Crystal record: Zn2Cd2SSeTe2 (C2)

Zn2Cd2SSeTe2 was derived from Zn4SSeTe2 (I-4; itself made from ZnSe by substitution) by making a 1 + 1 superlattice of Zn and Cd (001) planes.

The geometry is from HSE06 (VASP, 450 eV cutoff) under symmetry constraints. Values from r2SCAN (VASP) and the machine-learned potential PET-MAD-S 1.6+D3(BJ) follow a separate relaxation.

Computing times, on virtual CPUs of a shared Intel Xeon server
Method | k-points | One run
HSE06 (VASP) | 3×3×3 | 5.2 min on 12 CPUs
r2SCAN (VASP) | 5×5×5 | 2.7 min on 6 CPUs
SCAN (VASP) | 5×5×5 | 10 min on 2 CPUs
TM (VASP) | 5×5×5 | 6.6 min on 2 CPUs
M11 (VASP) | 3×3×3 | 5.2 min on 16 CPUs
PET-MAD-S 1.6+D3(BJ) | n/a | under 1 s on 1 CPU
One run is the wall time to compute the 8-atom cell from scratch, at fixed geometry with those k-points, plus any analysis of its bands, orbitals and charges, which differs between methods. Semilocal runs correct the energies, forces and stresses of HSE06 (VASP) for a coarse k-mesh, and a single run's time leaves them out.

Spin-orbit coupling is left out of the properties listed below, though the crystal holds Te. The formation energy's elemental references include the S8 molecule. The HSE06 k-mesh is coarse, which can put its gap about 0.05 eV off.

data_Zn2Cd2SSeTe2
_symmetry_space_group_name_H-M 'C2'
_symmetry_Int_Tables_number 5
_cell_length_a 8.532
_cell_length_b 12.203
_cell_length_c 6.033
_cell_angle_alpha 90
_cell_angle_beta 134.78
_cell_angle_gamma 90
loop_
_atom_site_label
_atom_site_fract_x
_atom_site_fract_y
_atom_site_fract_z
S1 0 0.2616 0.5
Cd1 0.2568 0.6281 0.0356
Zn1 0.218 0.3722 0.4769
Se1 0 0.4883 0
Te1 0 0.9899 0
Te2 0 0.7597 0.5

At 0 K, PET-MAD-S 1.6+D3(BJ) finds no imaginary vibration in a supercell of 64 atoms.

Property | HSE06 | r2SCAN | PET-MAD-S 1.6+D3(BJ)
Band gap (eV) | 1.84 | 1.40 | n/a
Formation energy (eV/atom) | −0.679 | −0.671 | −0.685
Volume per atom (Å³) | 27.87 | 27.62 | 27.09
Bulk modulus (GPa) | n/a | n/a | 52

In HSE06 the gap is direct; the valence edge is mainly Te p and Se p; the conduction edge is mainly Zn s, Te s and Cd s. M11 typically makes a semiconductor's gap 4.2 eV too wide. The hybrid M11 in the program VASP disagrees on the band gap, giving 6.23 eV. Local-orbital PBEsol in the program GPAW disagrees on the band gap, giving 0.80 eV.